Relaxed structures: MgZnS2

Hydrostatic pressure was applied to MgZnS2. The atoms and the lattice relaxed at each pressure.

MgZnS2 (I-42d), at 1 GPa, relaxed in r2SCAN:
{"group": "I-42d", "cell": {"a": 5.512, "c": 10.954}, "sites": [["Mg", "4a", 0, 0, 0], ["S", "8d", 0.2348, 0.75, 0.625], ["Zn", "4b", 0, 0, 0.5]]}

MgZnS2 (I-42d), at 1 GPa, relaxed in PBEsol:
{"group": "I-42d", "cell": {"a": 5.494, "c": 10.892}, "sites": [["Mg", "4a", 0, 0, 0], ["S", "8d", 0.2327, 0.75, 0.625], ["Zn", "4b", 0, 0, 0.5]]}

MgZnS2 (I-42d), at 2 GPa, relaxed in r2SCAN:
{"group": "I-42d", "cell": {"a": 5.488, "c": 10.903}, "sites": [["Mg", "4a", 0, 0, 0], ["S", "8d", 0.2349, 0.75, 0.625], ["Zn", "4b", 0, 0, 0.5]]}

MgZnS2 (I-42d), at 2 GPa, relaxed in PBEsol:
{"group": "I-42d", "cell": {"a": 5.47, "c": 10.839}, "sites": [["Mg", "4a", 0, 0, 0], ["S", "8d", 0.2328, 0.75, 0.625], ["Zn", "4b", 0, 0, 0.5]]}

MgZnS2 (I-42d), at 3 GPa, relaxed in r2SCAN:
{"group": "I-42d", "cell": {"a": 5.466, "c": 10.854}, "sites": [["Mg", "4a", 0, 0, 0], ["S", "8d", 0.235, 0.75, 0.625], ["Zn", "4b", 0, 0, 0.5]]}

MgZnS2 (I-42d), at 3 GPa, relaxed in PBEsol:
{"group": "I-42d", "cell": {"a": 5.448, "c": 10.789}, "sites": [["Mg", "4a", 0, 0, 0], ["S", "8d", 0.233, 0.75, 0.625], ["Zn", "4b", 0, 0, 0.5]]}

MgZnS2 (I-42d), at 4 GPa, relaxed in r2SCAN:
{"group": "I-42d", "cell": {"a": 5.444, "c": 10.808}, "sites": [["Mg", "4a", 0, 0, 0], ["S", "8d", 0.2351, 0.75, 0.625], ["Zn", "4b", 0, 0, 0.5]]}

MgZnS2 (I-42d), at 4 GPa, relaxed in PBEsol:
{"group": "I-42d", "cell": {"a": 5.426, "c": 10.741}, "sites": [["Mg", "4a", 0, 0, 0], ["S", "8d", 0.2332, 0.75, 0.625], ["Zn", "4b", 0, 0, 0.5]]}
